Relaxed structures: RbMgIrCl6

In RbMgIrCl6, every Rb atom was replaced by K or Cs. Each began in the structure of RbMgIrCl6, and the atoms and the lattice relaxed within its symmetry.

RbMgIrCl6 (P312), relaxed in SCAN+rVV10 (VASP):
{"group": "P312", "cell": {"a": 6.228, "c": 7.352}, "sites": [["Cl", "6l", 0.3694, 0.0162, 0.6849], ["Ir", "1f", "2/3", "1/3", 0.5], ["Mg", "1d", "1/3", "2/3", 0.5], ["Rb", "1a", 0, 0, 0]]}

KMgIrCl6 (P312), relaxed in r2SCAN (VASP):
{"group": "P312", "cell": {"a": 6.278, "c": 7.011}, "sites": [["Cl", "6l", 0.3696, 0.016, 0.6942], ["Ir", "1f", "2/3", "1/3", 0.5], ["K", "1a", 0, 0, 0], ["Mg", "1d", "1/3", "2/3", 0.5]]}

CsMgIrCl6 (P312), relaxed in r2SCAN (VASP):
{"group": "P312", "cell": {"a": 6.282, "c": 7.939}, "sites": [["Cl", "6l", 0.369, 0.0163, 0.6713], ["Cs", "1a", 0, 0, 0], ["Ir", "1f", "2/3", "1/3", 0.5], ["Mg", "1d", "1/3", "2/3", 0.5]]}

CsMgIrCl6 (P312), relaxed in SCAN+rVV10 (VASP):
{"group": "P312", "cell": {"a": 6.22, "c": 7.856}, "sites": [["Cl", "6l", 0.3679, 0.0165, 0.673], ["Cs", "1a", 0, 0, 0], ["Ir", "1f", "2/3", "1/3", 0.5], ["Mg", "1d", "1/3", "2/3", 0.5]]}

KMgIrCl6 (P312), held on the lattice of RbMgIrCl6, relaxed in PBEsol (VASP):
{"group": "P312", "cell": {"a": 6.25, "c": 7.376}, "sites": [["Cl", "6l", 0.3692, 0.0188, 0.6837], ["Ir", "1f", "2/3", "1/3", 0.5], ["K", "1a", 0, 0, 0], ["Mg", "1d", "1/3", "2/3", 0.5]]}

KMgIrCl6 (P312), held on the lattice of RbMgIrCl6, relaxed in r2SCAN (VASP):
{"group": "P312", "cell": {"a": 6.279, "c": 7.446}, "sites": [["Cl", "6l", 0.3677, 0.0166, 0.6835], ["Ir", "1f", "2/3", "1/3", 0.5], ["K", "1a", 0, 0, 0], ["Mg", "1d", "1/3", "2/3", 0.5]]}
